Relaxed structures: Hf3PtSe8

Sheets with different numbers of (100) layers were taken from layered Hf3PtSe8, stacked as in the bulk. Indices refer to the conventional cell of the ordered crystal (C2/m). On the hexagonal axes of the simpler crystal in which Hf and Pt aren't told apart, (100) is of the type {0001}. Each sheet stands free in vacuum, and its atoms and in-plane lattice relaxed.

Hf3PtSe8 (C2/m), relaxed in r2SCAN+D3(BJ)-ATM (our DFT code):
{"group": "C2/m", "cell": {"a": 14.081, "b": 3.747, "c": 12.647, "beta": 116.83}, "sites": [["Hf", "2d", 0, 0.5, 0.5], ["Hf", "4i", 0.0099, 0, 0.2471], ["Pt", "2b", 0, 0.5, 0], ["Se", "4i", 0.1147, 0, 0.984], ["Se", "4i", 0.1168, 0.5, 0.734], ["Se", "4i", 0.1274, 0, 0.4832], ["Se", "4i", 0.132, 0.5, 0.2214]]}

A sheet of Hf3PtSe8 (C2/m), 1 layer, relaxed in HSE06+D3 (VASP):
12
Lattice="12.5704 0 0 0 3.732 0 0 0 16.4317" pbc="T T F"
Se 5.249 0 6.63
Se 1.959 1.866 6.586
Se 8.482 1.866 6.712
Se 11.677 0 6.764
Hf 3.034 0 8.134
Pt 0 1.866 8.216
Hf 6.285 1.866 8.216
Hf 9.537 0 8.297
Se 0.894 0 9.667
Se 4.088 1.866 9.719
Se 7.322 0 9.801
Se 10.612 1.866 9.846

A sheet of Hf3PtSe8 (C2/m), 1 layer, relaxed in rVV10 (our DFT code):
12
Lattice="12.7694 0 0 0 3.8 0 0 0 16.4317" pbc="T T F"
Se 2.009 1.9 6.544
Se 5.334 0 6.604
Se 11.843 0 6.72
Se 8.615 1.9 6.69
Hf 3.083 0 8.128
Pt 0 1.9 8.216
Hf 6.385 1.9 8.216
Hf 9.687 0 8.304
Se 0.927 0 9.712
Se 4.154 1.9 9.742
Se 7.435 0 9.828
Se 10.76 1.9 9.887

A sheet of Hf3PtSe8 (C2/m), 1 layer, relaxed in r2SCAN+D3(BJ) (our DFT code):
12
Lattice="12.642 0 0 0 3.7505 0 0 0 16.4317" pbc="T T F"
Se 5.275 0 6.632
Se 1.978 1.875 6.591
Se 8.524 1.875 6.707
Se 11.739 0 6.759
Hf 3.056 0 8.139
Pt 0 1.875 8.216
Hf 6.321 1.875 8.216
Hf 9.586 0 8.292
Se 0.903 0 9.673
Se 4.118 1.875 9.724
Se 7.367 0 9.799
Se 10.664 1.875 9.841

A sheet of Hf3PtSe8 (C2/m), 1 layer, relaxed in r2SCAN+D3(BJ)-ATM (our DFT code):
12
Lattice="12.6493 0 0 0 3.7517 0 0 0 16.4317" pbc="T T F"
Se 5.278 0 6.633
Se 1.98 1.876 6.593
Se 8.528 1.876 6.708
Se 11.745 0 6.76
Hf 3.059 0 8.14
Pt 0 1.876 8.216
Hf 6.325 1.876 8.216
Hf 9.591 0 8.292
Se 0.904 0 9.672
Se 4.122 1.876 9.724
Se 7.371 0 9.798
Se 10.669 1.876 9.839

A sheet of Hf3PtSe8 (C2/m), 2 layers, relaxed in HSE06+D3 (VASP):
24
Lattice="12.5626 0 0 0 3.7302 0 0 0 22.644" pbc="T T F"
Se 5.275 0 6.526
Se 1.979 1.865 6.493
Se 8.521 1.865 6.636
Se 11.702 0 6.716
Hf 3.055 0 8.038
Hf 6.302 1.865 8.112
Hf 9.548 0 8.239
Pt 0.045 1.865 8.156
Se 0.947 0 9.604
Se 4.118 1.865 9.612
Se 7.328 0 9.711
Se 10.641 1.865 9.777
Se 5.102 0 12.867
Se 8.415 1.865 12.933
Se 11.625 0 13.032
Se 2.233 1.865 13.04
Hf 6.195 1.865 14.405
Pt 3.135 0 14.488
Hf 9.441 0 14.532
Hf 0.126 1.865 14.606
Se 4.041 1.865 15.928
Se 7.222 0 16.008
Se 10.468 1.865 16.118
Se 1.201 0 16.151

A sheet of Hf3PtSe8 (C2/m), 2 layers, relaxed in rVV10 (our DFT code):
24
Lattice="12.7771 0 0 0 3.8 0 0 0 22.644" pbc="T T F"
Se 2.033 1.9 6.519
Se 5.358 0 6.56
Se 8.673 1.9 6.692
Se 11.89 0 6.802
Hf 3.078 0 8.108
Hf 6.384 1.9 8.162
Hf 9.673 0 8.342
Pt 0.078 1.9 8.265
Se 4.195 1.9 9.695
Se 1.009 0 9.772
Se 7.428 0 9.813
Se 10.809 1.9 9.9
Se 5.203 0 12.744
Se 8.584 1.9 12.83
Se 11.817 0 12.949
Se 2.225 1.9 12.872
Hf 6.339 1.9 14.302
Pt 3.157 0 14.379
Hf 9.627 0 14.482
Hf 0.157 1.9 14.536
Se 4.122 1.9 15.842
Se 7.339 0 15.952
Se 1.201 0 16.125
Se 10.654 1.9 16.084

A sheet of Hf3PtSe8 (C2/m), 2 layers, relaxed in r2SCAN+D3(BJ) (our DFT code):
24
Lattice="12.6329 0 0 0 3.748 0 0 0 22.644" pbc="T T F"
Se 5.298 0 6.588
Se 1.993 1.874 6.561
Se 8.565 1.874 6.704
Se 11.76 0 6.795
Hf 3.07 0 8.106
Pt 0.05 1.874 8.234
Hf 6.331 1.874 8.17
Hf 9.588 0 8.314
Se 0.965 0 9.691
Se 4.147 1.874 9.674
Se 7.361 0 9.778
Se 10.692 1.874 9.85
Se 5.139 0 12.794
Se 8.47 1.874 12.866
Se 11.684 0 12.97
Se 2.233 1.874 12.953
Hf 6.243 1.874 14.33
Pt 3.148 0 14.41
Hf 9.5 0 14.473
Hf 0.128 1.874 14.538
Se 4.071 1.874 15.849
Se 7.266 0 15.94
Se 1.205 0 16.083
Se 10.533 1.874 16.056

A sheet of Hf3PtSe8 (C2/m), 2 layers, relaxed in r2SCAN+D3(BJ)-ATM (our DFT code):
24
Lattice="12.6471 0 0 0 3.751 0 0 0 22.644" pbc="T T F"
Se 2.002 1.875 6.541
Se 5.31 0 6.568
Se 8.577 1.875 6.68
Se 11.777 0 6.764
Hf 3.083 0 8.084
Pt 0.051 1.875 8.205
Hf 6.346 1.875 8.151
Hf 9.607 0 8.286
Se 0.967 0 9.659
Se 4.157 1.875 9.654
Se 7.378 0 9.755
Se 10.708 1.875 9.821
Se 5.141 0 12.823
Se 8.47 1.875 12.889
Se 11.691 0 12.99
Se 2.234 1.875 12.985
Pt 3.151 0 14.439
Hf 6.242 1.875 14.358
Hf 9.503 0 14.493
Hf 0.118 1.875 14.56
Se 4.072 1.875 15.88
Se 7.272 0 15.964
Se 1.199 0 16.103
Se 10.538 1.875 16.076
